Relaxed structures: CoCu2Al

The outermost plane of Al on both faces of a (11-20) film of CoCu2Al was replaced by Ti, In or Sn. The film has 24 atoms in its cell. They relaxed, at the in-plane lattice that an earlier step gave it.

A (11-20) film of CoCu2Al, about 8 Å thick, spin-polarized, relaxed in PBEsol:
24
Lattice="8.1741 0.0008 0 -0.8299 4.4329 0 0 0 19.5099" pbc="T T F"
Al 7.64 2.187 6.279
Cu 1.851 1.189 6.637
Cu 4.143 0.003 6.72
Co 5.512 3.26 6.844
Al 8.165 0.023 7.655
Cu 1.395 3.341 7.731
Co 5.982 1.125 7.816
Cu 3.679 2.179 7.888
Al 7.709 2.234 9.063
Cu 3.291 4.408 9.132
Cu 1.824 1.1 9.157
Co 5.551 3.339 9.162
Co 5.966 1.123 10.348
Al 8.123 0.017 10.447
Cu 3.706 2.192 10.377
Cu 1.409 3.316 10.353
Cu 3.264 4.395 11.622
Co 5.567 3.342 11.694
Cu 1.81 1.124 11.779
Al 7.75 2.239 11.855
Co 5.927 1.044 12.666
Cu 3.728 2.219 12.79
Cu 1.436 3.405 12.873
Al 7.225 4.403 13.231

A (11-20) film of CoCu2Al, about 8 Å thick, with Ti for the outermost Al, spin-polarized, relaxed in PBEsol:
24
Lattice="8.1741 0.0008 0 -0.8299 4.4329 0 0 0 19.9523" pbc="T T F"
Ti 7.162 2.15 6.459
Cu 4.182 0.018 6.897
Cu 1.958 1.128 6.874
Co 5.55 3.341 7.067
Al 0.062 0.053 7.876
Cu 1.407 3.282 7.876
Co 6.016 1.092 8.05
Cu 3.732 2.2 8.106
Al -0.419 2.261 9.245
Cu 3.3 4.398 9.338
Cu 1.858 1.113 9.392
Co 5.586 3.35 9.45
Co 6.001 1.134 10.502
Cu 3.715 2.181 10.614
Cu 1.443 3.329 10.56
Al -0.004 0.045 10.708
Cu 3.317 4.417 11.847
Co 5.601 3.309 11.903
Cu 1.822 1.066 12.076
Al -0.353 2.269 12.076
Co 5.965 1.125 12.885
Cu 3.767 2.235 13.055
Cu 1.543 3.344 13.078
Ti 6.747 4.366 13.494

A (11-20) film of CoCu2Al, about 8 Å thick, with In for the outermost Al, spin-polarized, relaxed in PBEsol:
24
Lattice="8.1741 0.0008 0 -0.8299 4.4329 0 0 0 19.9523" pbc="T T F"
In 7.665 2.192 6.073
Cu 1.895 1.164 6.837
Cu 3.308 4.428 6.931
Co 5.481 3.271 7.07
Al 8.165 0.037 7.854
Cu 1.42 3.344 7.99
Co 5.946 1.108 8.072
Cu 3.673 2.171 8.109
Al 7.71 2.246 9.251
Cu 1.807 1.108 9.353
Co 5.556 3.347 9.374
Cu 3.285 4.403 9.366
Co 5.971 1.131 10.578
Cu 3.7 2.187 10.586
Cu 1.392 3.325 10.599
Al 8.125 0.03 10.701
Cu 3.258 4.388 11.843
Co 5.531 3.325 11.881
Cu 1.835 1.127 11.962
Al 7.751 2.253 12.098
Co 5.896 1.054 12.882
Cu 3.723 2.211 13.022
Cu 1.48 3.381 13.116
In 7.25 4.409 13.879

A (11-20) film of CoCu2Al, about 8 Å thick, with Sn for the outermost Al, spin-polarized, relaxed in PBEsol:
24
Lattice="8.1741 0.0008 0 -0.8299 4.4329 0 0 0 19.9523" pbc="T T F"
Sn 7.579 2.157 6.116
Cu 1.866 1.2 6.847
Cu 4.123 0.024 6.93
Co 5.461 3.311 7.061
Al 0.001 0.017 7.863
Cu 1.418 3.355 7.981
Co 5.964 1.12 8.057
Cu 3.676 2.178 8.11
Al 7.743 2.223 9.258
Cu 1.838 1.09 9.365
Co 5.584 3.321 9.368
Cu 3.315 4.391 9.36
Co 5.999 1.104 10.585
Cu 3.73 2.174 10.592
Cu 1.423 3.307 10.587
Al 8.158 0.007 10.694
Cu 3.262 4.394 11.842
Co 5.549 3.336 11.895
Cu 1.833 1.139 11.971
Al -0.413 2.234 12.089
Co 5.875 1.094 12.891
Cu 3.708 2.24 13.023
Cu 1.451 3.417 13.105
Sn 7.164 4.373 13.836
